Relaxed structures: Hf3ZrC2N2

In Hf3ZrC2N2, one C atom in 8 (next to 3 Hf and 3 Zr) was replaced by B, O or Si. All runs used one cell of 32 atoms, in which the atoms and the lattice relaxed.

Hf3ZrC2N2 (R3m), relaxed in r2SCAN (our DFT code):
{"group": "R3m", "cell": {"a": 3.252, "c": 31.937}, "sites": [["C", "3a", 0, 0, 0.3747], ["C", "3a", 0, 0, 0.8762], ["Hf", "3a", 0, 0, 0.0007], ["Hf", "3a", 0, 0, 0.2494], ["Hf", "3a", 0, 0, 0.7492], ["N", "3a", 0, 0, 0.1236], ["N", "3a", 0, 0, 0.6255], ["Zr", "3a", 0, 0, 0.5006]]}

Hf3ZrC2N2 (R3m), relaxed in PBEsol (our DFT code):
{"group": "R3m", "cell": {"a": 3.232, "c": 31.701}, "sites": [["C", "3a", 0, 0, 0.124], ["C", "3a", 0, 0, 0.6253], ["Hf", "3a", 0, 0, 0.2506], ["Hf", "3a", 0, 0, 0.7504], ["Hf", "3a", 0, 0, 0.9994], ["N", "3a", 0, 0, 0.3746], ["N", "3a", 0, 0, 0.8761], ["Zr", "3a", 0, 0, 0.4996]]}

Hf3ZrC2N2 (R3m), relaxed in GAM (VASP):
{"group": "R3m", "cell": {"a": 3.25, "c": 31.981}, "sites": [["C", "3a", 0, 0, 0.1237], ["C", "3a", 0, 0, 0.6253], ["Hf", "3a", 0, 0, 0.2511], ["Hf", "3a", 0, 0, 0.7508], ["Hf", "3a", 0, 0, 0.999], ["N", "3a", 0, 0, 0.3746], ["N", "3a", 0, 0, 0.8765], ["Zr", "3a", 0, 0, 0.499]]}

Hf3ZrC2N2 (R3m), relaxed in r2SCAN+D3(BJ) (our DFT code):
{"group": "R3m", "cell": {"a": 3.242, "c": 31.836}, "sites": [["C", "3a", 0, 0, 0.3747], ["C", "3a", 0, 0, 0.8762], ["Hf", "3a", 0, 0, 0.0007], ["Hf", "3a", 0, 0, 0.2495], ["Hf", "3a", 0, 0, 0.7493], ["N", "3a", 0, 0, 0.1237], ["N", "3a", 0, 0, 0.6254], ["Zr", "3a", 0, 0, 0.5006]]}

Hf3ZrC2N2 (R3m), relaxed in HSE06 (our DFT code):
{"group": "R3m", "cell": {"a": 3.247, "c": 31.885}, "sites": [["C", "3a", 0, 0, 0.1241], ["C", "3a", 0, 0, 0.6252], ["Hf", "3a", 0, 0, 0.2506], ["Hf", "3a", 0, 0, 0.7507], ["Hf", "3a", 0, 0, 0.9993], ["N", "3a", 0, 0, 0.3746], ["N", "3a", 0, 0, 0.8761], ["Zr", "3a", 0, 0, 0.4994]]}

B substituting for C (next to 3 Hf and 3 Zr) in Hf3ZrC2N2 (R3m), 1 in 8, relaxed in r2SCAN (our DFT code):
{"group": "R3m", "cell": {"a": 6.523, "c": 31.988}, "sites": [["B", "3a", 0, 0, 0.8756], ["C", "3a", 0, 0, 0.3747], ["C", "9b", 0.1667, 0.3334, 0.708], ["C", "9b", 0.1668, 0.3335, 0.2095], ["Hf", "3a", 0, 0, 0.0007], ["Hf", "3a", 0, 0, 0.2494], ["Hf", "3a", 0, 0, 0.7492], ["Hf", "9b", 0.0005, 0.5003, 0.0007], ["Hf", "9b", 0.0021, 0.501, 0.25], ["Hf", "9b", 0.1669, 0.3338, 0.0825], ["N", "3a", 0, 0, 0.1229], ["N", "3a", 0, 0, 0.626], ["N", "9b", 0.0014, 0.5007, 0.1234], ["N", "9b", 0.1676, 0.3352, 0.9592], ["Zr", "3a", 0, 0, 0.5008], ["Zr", "9b", 0.1676, 0.3351, 0.8335]]}

B substituting for C (next to 3 Hf and 3 Zr) in Hf3ZrC2N2 (R3m), 1 in 8, relaxed in PBEsol (our DFT code):
{"group": "R3m", "cell": {"a": 6.483, "c": 31.749}, "sites": [["B", "3a", 0, 0, 0.3756], ["C", "3a", 0, 0, 0.8748], ["C", "9b", 0.1667, 0.3334, 0.2081], ["C", "9b", 0.1668, 0.3335, 0.7094], ["Hf", "3a", 0, 0, 0.2494], ["Hf", "3a", 0, 0, 0.5005], ["Hf", "3a", 0, 0, 0.7496], ["Hf", "9b", 0.0006, 0.5003, 0.5006], ["Hf", "9b", 0.0028, 0.5014, 0.7503], ["Hf", "9b", 0.1669, 0.3339, 0.5826], ["N", "3a", 0, 0, 0.1258], ["N", "3a", 0, 0, 0.6232], ["N", "9b", 0.0011, 0.5006, 0.6236], ["N", "9b", 0.1675, 0.335, 0.4591], ["Zr", "3a", 0, 0, 0.0006], ["Zr", "9b", 0.168, 0.3359, 0.3333]]}

B substituting for C (next to 3 Hf and 3 Zr) in Hf3ZrC2N2 (R3m), 1 in 8, relaxed in GAM (VASP):
{"group": "R3m", "cell": {"a": 6.515, "c": 32.017}, "sites": [["B", "3a", 0, 0, 0.8756], ["C", "3a", 0, 0, 0.3747], ["C", "9b", 0.1667, 0.3334, 0.708], ["C", "9b", 0.1667, 0.3335, 0.2096], ["Hf", "3a", 0, 0, 0.0009], ["Hf", "3a", 0, 0, 0.2491], ["Hf", "3a", 0, 0, 0.7489], ["Hf", "9b", 0.0005, 0.5002, 0.001], ["Hf", "9b", 0.001, 0.5005, 0.2498], ["Hf", "9b", 0.1669, 0.3337, 0.0821], ["N", "3a", 0, 0, 0.1228], ["N", "3a", 0, 0, 0.626], ["N", "9b", 0.0016, 0.5008, 0.1232], ["N", "9b", 0.1678, 0.3356, 0.9592], ["Zr", "3a", 0, 0, 0.5013], ["Zr", "9b", 0.1671, 0.3341, 0.8339]]}

B substituting for C (next to 3 Hf and 3 Zr) in Hf3ZrC2N2 (R3m), 1 in 8, relaxed in r2SCAN+D3(BJ) (our DFT code):
{"group": "R3m", "cell": {"a": 6.503, "c": 31.884}, "sites": [["B", "3a", 0, 0, 0.1244], ["C", "3a", 0, 0, 0.6253], ["C", "9b", 0.0001, 0.5, 0.6253], ["C", "9b", 0.0002, 0.5001, 0.1238], ["Hf", "3a", 0, 0, 0.2508], ["Hf", "3a", 0, 0, 0.7506], ["Hf", "3a", 0, 0, 0.9994], ["Hf", "9b", 0.0004, 0.5002, 0.2508], ["Hf", "9b", 0.1669, 0.3338, 0.3326], ["Hf", "9b", 0.1677, 0.3354, 0.0833], ["N", "3a", 0, 0, 0.374], ["N", "3a", 0, 0, 0.877], ["N", "9b", 0.0019, 0.5009, 0.3742], ["N", "9b", 0.1673, 0.3347, 0.2099], ["Zr", "3a", 0, 0, 0.4992], ["Zr", "9b", 0.0018, 0.5009, 0.4998]]}

B substituting for C (next to 3 Hf and 3 Zr) in Hf3ZrC2N2 (R3m), 1 in 8, relaxed in HSE06 (our DFT code):
{"group": "R3m", "cell": {"a": 6.515, "c": 31.927}, "sites": [["B", "3a", 0, 0, 0.6246], ["C", "3a", 0, 0, 0.1252], ["C", "9b", 0.0001, 0.5, 0.1252], ["C", "9b", 0.0002, 0.5001, 0.6241], ["Hf", "3a", 0, 0, 0.2507], ["Hf", "3a", 0, 0, 0.4993], ["Hf", "3a", 0, 0, 0.7506], ["Hf", "9b", 0.0005, 0.5002, 0.7507], ["Hf", "9b", 0.1669, 0.3339, 0.8326], ["Hf", "9b", 0.1677, 0.3355, 0.5834], ["N", "3a", 0, 0, 0.3767], ["N", "3a", 0, 0, 0.8741], ["N", "9b", 0.002, 0.501, 0.8742], ["N", "9b", 0.1674, 0.3348, 0.7097], ["Zr", "3a", 0, 0, 0.9992], ["Zr", "9b", 0.0019, 0.501, 0.9999]]}

O substituting for C (next to 3 Hf and 3 Zr) in Hf3ZrC2N2 (R3m), 1 in 8, relaxed in r2SCAN (our DFT code):
{"group": "R3m", "cell": {"a": 6.499, "c": 31.838}, "sites": [["C", "3a", 0, 0, 0.3747], ["C", "9b", 0.0001, 0.5001, 0.3747], ["C", "9b", 0.1668, 0.3337, 0.2096], ["Hf", "3a", 0, 0, 0.0004], ["Hf", "3a", 0, 0, 0.2496], ["Hf", "3a", 0, 0, 0.7494], ["Hf", "9b", 0.0005, 0.5003, 0.7492], ["Hf", "9b", 0.0105, 0.5053, 0.25], ["Hf", "9b", 0.1669, 0.3337, 0.3341], ["N", "3a", 0, 0, 0.1241], ["N", "3a", 0, 0, 0.6247], ["N", "9b", 0.0031, 0.5016, 0.6248], ["N", "9b", 0.1677, 0.3354, 0.4573], ["O", "3a", 0, 0, 0.8776], ["Zr", "3a", 0, 0, 0.5005], ["Zr", "9b", 0.172, 0.3441, 0.8334]]}

O substituting for C (next to 3 Hf and 3 Zr) in Hf3ZrC2N2 (R3m), 1 in 8, relaxed in PBEsol (our DFT code):
{"group": "R3m", "cell": {"a": 6.459, "c": 31.62}, "sites": [["C", "3a", 0, 0, 0.6253], ["C", "9b", 0.0001, 0.5001, 0.124], ["C", "9b", 0.1667, 0.3334, 0.9586], ["Hf", "3a", 0, 0, 0.2505], ["Hf", "3a", 0, 0, 0.7502], ["Hf", "3a", 0, 0, 0.9996], ["Hf", "9b", 0.0004, 0.5002, 0.9994], ["Hf", "9b", 0.1669, 0.3338, 0.584], ["Hf", "9b", 0.1713, 0.3427, 0.0832], ["N", "3a", 0, 0, 0.3753], ["N", "3a", 0, 0, 0.8755], ["N", "9b", 0.0016, 0.5008, 0.8759], ["N", "9b", 0.168, 0.336, 0.7085], ["O", "3a", 0, 0, 0.1228], ["Zr", "3a", 0, 0, 0.4997], ["Zr", "9b", 0.0089, 0.5045, 0.5001]]}

O substituting for C (next to 3 Hf and 3 Zr) in Hf3ZrC2N2 (R3m), 1 in 8, relaxed in GAM (VASP):
{"group": "R3m", "cell": {"a": 6.501, "c": 31.89}, "sites": [["C", "3a", 0, 0, 0.6254], ["C", "9b", 0.0004, 0.5002, 0.1236], ["C", "9b", 0.1667, 0.3334, 0.9587], ["Hf", "3a", 0, 0, 0.2512], ["Hf", "3a", 0, 0, 0.7506], ["Hf", "3a", 0, 0, 0.9991], ["Hf", "9b", 0.0003, 0.5001, 0.9989], ["Hf", "9b", 0.1668, 0.3336, 0.5845], ["Hf", "9b", 0.1727, 0.3453, 0.0835], ["N", "3a", 0, 0, 0.3751], ["N", "3a", 0, 0, 0.8763], ["N", "9b", 0.0025, 0.5012, 0.8763], ["N", "9b", 0.1686, 0.3371, 0.7085], ["O", "3a", 0, 0, 0.1218], ["Zr", "3a", 0, 0, 0.4992], ["Zr", "9b", 0.0122, 0.5061, 0.4997]]}

O substituting for C (next to 3 Hf and 3 Zr) in Hf3ZrC2N2 (R3m), 1 in 8, relaxed in r2SCAN+D3(BJ) (our DFT code):
{"group": "R3m", "cell": {"a": 6.479, "c": 31.736}, "sites": [["C", "3a", 0, 0, 0.8747], ["C", "9b", 0.0001, 0.5001, 0.8747], ["C", "9b", 0.1668, 0.3337, 0.7096], ["Hf", "3a", 0, 0, 0.2494], ["Hf", "3a", 0, 0, 0.5004], ["Hf", "3a", 0, 0, 0.7496], ["Hf", "9b", 0.0005, 0.5003, 0.2492], ["Hf", "9b", 0.0103, 0.5051, 0.75], ["Hf", "9b", 0.1669, 0.3337, 0.8341], ["N", "3a", 0, 0, 0.1247], ["N", "3a", 0, 0, 0.6242], ["N", "9b", 0.0031, 0.5015, 0.1248], ["N", "9b", 0.1677, 0.3354, 0.9573], ["O", "3a", 0, 0, 0.3775], ["Zr", "3a", 0, 0, 0.0005], ["Zr", "9b", 0.1718, 0.3437, 0.3334]]}

O substituting for C (next to 3 Hf and 3 Zr) in Hf3ZrC2N2 (R3m), 1 in 8, relaxed in HSE06 (our DFT code):
{"group": "R3m", "cell": {"a": 6.49, "c": 31.77}, "sites": [["C", "3a", 0, 0, 0.1253], ["C", "9b", 0.0004, 0.5002, 0.6241], ["C", "9b", 0.1667, 0.3335, 0.4586], ["Hf", "3a", 0, 0, 0.2506], ["Hf", "3a", 0, 0, 0.4996], ["Hf", "3a", 0, 0, 0.7504], ["Hf", "9b", 0.0005, 0.5003, 0.4993], ["Hf", "9b", 0.167, 0.3341, 0.0839], ["Hf", "9b", 0.1719, 0.3437, 0.5835], ["N", "3a", 0, 0, 0.3756], ["N", "3a", 0, 0, 0.8753], ["N", "9b", 0.0022, 0.5011, 0.3757], ["N", "9b", 0.1683, 0.3365, 0.2086], ["O", "3a", 0, 0, 0.6228], ["Zr", "3a", 0, 0, 0.9995], ["Zr", "9b", 0.0112, 0.5056, 0]]}

Si substituting for C (next to 3 Hf and 3 Zr) in Hf3ZrC2N2 (R3m), 1 in 8, relaxed in r2SCAN (our DFT code):
{"group": "R3m", "cell": {"a": 6.573, "c": 32.242}, "sites": [["C", "3a", 0, 0, 0.6252], ["C", "9b", 0.0001, 0.5001, 0.6253], ["C", "9b", 0.0008, 0.5004, 0.1236], ["Hf", "3a", 0, 0, 0.251], ["Hf", "3a", 0, 0, 0.7508], ["Hf", "3a", 0, 0, 0.999], ["Hf", "9b", 0.0022, 0.5011, 0.2514], ["Hf", "9b", 0.168, 0.3359, 0.3319], ["Hf", "9b", 0.1751, 0.3502, 0.081], ["N", "3a", 0, 0, 0.3729], ["N", "3a", 0, 0, 0.8785], ["N", "9b", 0.004, 0.502, 0.3734], ["N", "9b", 0.1682, 0.3364, 0.2108], ["Si", "3a", 0, 0, 0.1247], ["Zr", "3a", 0, 0, 0.499], ["Zr", "9b", 0.0164, 0.5082, 0.5022]]}

Si substituting for C (next to 3 Hf and 3 Zr) in Hf3ZrC2N2 (R3m), 1 in 8, relaxed in PBEsol (our DFT code):
{"group": "R3m", "cell": {"a": 6.531, "c": 31.999}, "sites": [["C", "3a", 0, 0, 0.3748], ["C", "9b", 0.1667, 0.3334, 0.708], ["C", "9b", 0.167, 0.334, 0.2095], ["Hf", "3a", 0, 0, 0.0009], ["Hf", "3a", 0, 0, 0.2494], ["Hf", "3a", 0, 0, 0.7492], ["Hf", "9b", 0.0024, 0.5012, 0.0013], ["Hf", "9b", 0.0173, 0.5086, 0.2527], ["Hf", "9b", 0.1678, 0.3355, 0.082], ["N", "3a", 0, 0, 0.1216], ["N", "3a", 0, 0, 0.6272], ["N", "9b", 0.0028, 0.5014, 0.1228], ["N", "9b", 0.1685, 0.3369, 0.9598], ["Si", "3a", 0, 0, 0.8753], ["Zr", "3a", 0, 0, 0.5008], ["Zr", "9b", 0.1751, 0.3501, 0.8307]]}

Si substituting for C (next to 3 Hf and 3 Zr) in Hf3ZrC2N2 (R3m), 1 in 8, relaxed in GAM (VASP):
{"group": "R3m", "cell": {"a": 6.562, "c": 32.276}, "sites": [["C", "3a", 0, 0, 0.1253], ["C", "9b", 0.0002, 0.5001, 0.1254], ["C", "9b", 0.0008, 0.5004, 0.6235], ["Hf", "3a", 0, 0, 0.2512], ["Hf", "3a", 0, 0, 0.4988], ["Hf", "3a", 0, 0, 0.7513], ["Hf", "9b", 0.0024, 0.5012, 0.7518], ["Hf", "9b", 0.168, 0.336, 0.8316], ["Hf", "9b", 0.175, 0.35, 0.5812], ["N", "3a", 0, 0, 0.3788], ["N", "3a", 0, 0, 0.8727], ["N", "9b", 0.0044, 0.5022, 0.8734], ["N", "9b", 0.1682, 0.3365, 0.7109], ["Si", "3a", 0, 0, 0.6248], ["Zr", "3a", 0, 0, 0.9984], ["Zr", "9b", 0.0164, 0.5082, 0.0019]]}

Si substituting for C (next to 3 Hf and 3 Zr) in Hf3ZrC2N2 (R3m), 1 in 8, relaxed in r2SCAN+D3(BJ) (our DFT code):
{"group": "R3m", "cell": {"a": 6.552, "c": 32.136}, "sites": [["C", "3a", 0, 0, 0.1252], ["C", "9b", 0.0001, 0.5001, 0.1253], ["C", "9b", 0.0008, 0.5004, 0.6236], ["Hf", "3a", 0, 0, 0.2508], ["Hf", "3a", 0, 0, 0.499], ["Hf", "3a", 0, 0, 0.751], ["Hf", "9b", 0.0022, 0.5011, 0.7514], ["Hf", "9b", 0.1679, 0.3358, 0.8319], ["Hf", "9b", 0.175, 0.35, 0.581], ["N", "3a", 0, 0, 0.3786], ["N", "3a", 0, 0, 0.8728], ["N", "9b", 0.004, 0.502, 0.8734], ["N", "9b", 0.1682, 0.3364, 0.7107], ["Si", "3a", 0, 0, 0.6247], ["Zr", "3a", 0, 0, 0.9991], ["Zr", "9b", 0.0163, 0.5082, 0.0022]]}

Si substituting for C (next to 3 Hf and 3 Zr) in Hf3ZrC2N2 (R3m), 1 in 8, relaxed in HSE06 (our DFT code):
{"group": "R3m", "cell": {"a": 6.564, "c": 32.179}, "sites": [["C", "3a", 0, 0, 0.8748], ["C", "9b", 0.1667, 0.3334, 0.2081], ["C", "9b", 0.1671, 0.3341, 0.7094], ["Hf", "3a", 0, 0, 0.2492], ["Hf", "3a", 0, 0, 0.501], ["Hf", "3a", 0, 0, 0.7491], ["Hf", "9b", 0.0025, 0.5013, 0.5014], ["Hf", "9b", 0.0169, 0.5084, 0.7522], ["Hf", "9b", 0.1678, 0.3355, 0.5821], ["N", "3a", 0, 0, 0.127], ["N", "3a", 0, 0, 0.6219], ["N", "9b", 0.0031, 0.5015, 0.6229], ["N", "9b", 0.1686, 0.3373, 0.4599], ["Si", "3a", 0, 0, 0.3751], ["Zr", "3a", 0, 0, 0.0009], ["Zr", "9b", 0.175, 0.3501, 0.3311]]}
